Crystal record: Ti3Si5Ge (C2)

This crystal was modelled from TiSi2 (P6222) by replacing 16.7% of the Si by Ge in an ordered pattern.

How was it computed?
Our DFT code relaxed the cell in r2SCAN, with our DFT code's soft PAW datasets, plane waves to 500 eV, Gaussian smearing of 0.1 eV. A copy was also relaxed with the hybrid HSE06 (our DFT code), PBEsol (our DFT code) and the machine-learned potential PET-MAD-S 1.6.

Computing times, on virtual CPUs of a shared AMD EPYC server
Method | k-points | One run
r2SCAN (our DFT code) | 9×9×5 | 1.9 min on 1 CPU
r2SCAN (VASP) | 9×9×5 | not given
PBEsol (our DFT code) | 9×9×5 | 70 s on 1 CPU
r2SCAN-L (VASP) | 9×9×5 | not given
r2SCAN (our DFT code, second run) | 9×9×5 | 70 s on 1 CPU
HSE06 (our DFT code) | 9×9×5 | 95 s on 6 CPUs
HISS (our DFT code) | 9×9×5 | 1.8 min on 6 CPUs
PET-MAD-S 1.6 | n/a | under 1 s on 1 CPU
One run is the wall time to compute the 9-atom cell from scratch, at fixed geometry with those k-points, plus any analysis of its bands, orbitals and charges, which differs between methods.

HSE06 tends to make a metal's bands too wide and its moments too large, so a GGA is often nearer to measurement. The density of states is a broadened average over interpolated bands, and can be 20% or more from the value at the Fermi level itself.

Where are the atoms?
data_Ti3Si5Ge
_symmetry_space_group_name_H-M 'C2'
_symmetry_Int_Tables_number 5
_cell_length_a 4.737
_cell_length_b 8.219
_cell_length_c 6.602
_cell_angle_alpha 90
_cell_angle_beta 90.01
_cell_angle_gamma 90
loop_
_atom_site_label
_atom_site_fract_x
_atom_site_fract_y
_atom_site_fract_z
Ge1 0 0.8356 0
Si1 0.2528 0.4215 0.6621
Si2 0.2416 0.0809 0.6675
Si3 0 0.1609 0
Ti1 0 0.4993 0
Ti2 0.2488 0.2496 0.3352

What does the calculation predict?
Method | Formation energy (eV/atom) | Volume per atom (Å³) | Bulk modulus (GPa) | Density of states within 0.4 eV of E_F (states/eV per atom)
r2SCAN | −0.480 | 14.28 | n/a | 0.39
HSE06 | −0.526 | 14.17 | n/a | 0.31
PBEsol | −0.623 | 14.09 | n/a | 0.42
PET-MAD-S 1.6 | −0.477 | 14.17 | 130 | n/a

It has no band gap in r2SCAN, and the states at the Fermi level are mainly Ti d. It has none in HSE06 or HISS either.

What is known of its stability?
At 0 K, PET-MAD-S 1.6 finds no imaginary vibration in a supercell of 72 atoms. Its r2SCAN energy of mixing from TiSi2 and TiGe2 in the P6222 structure is +12 meV/atom.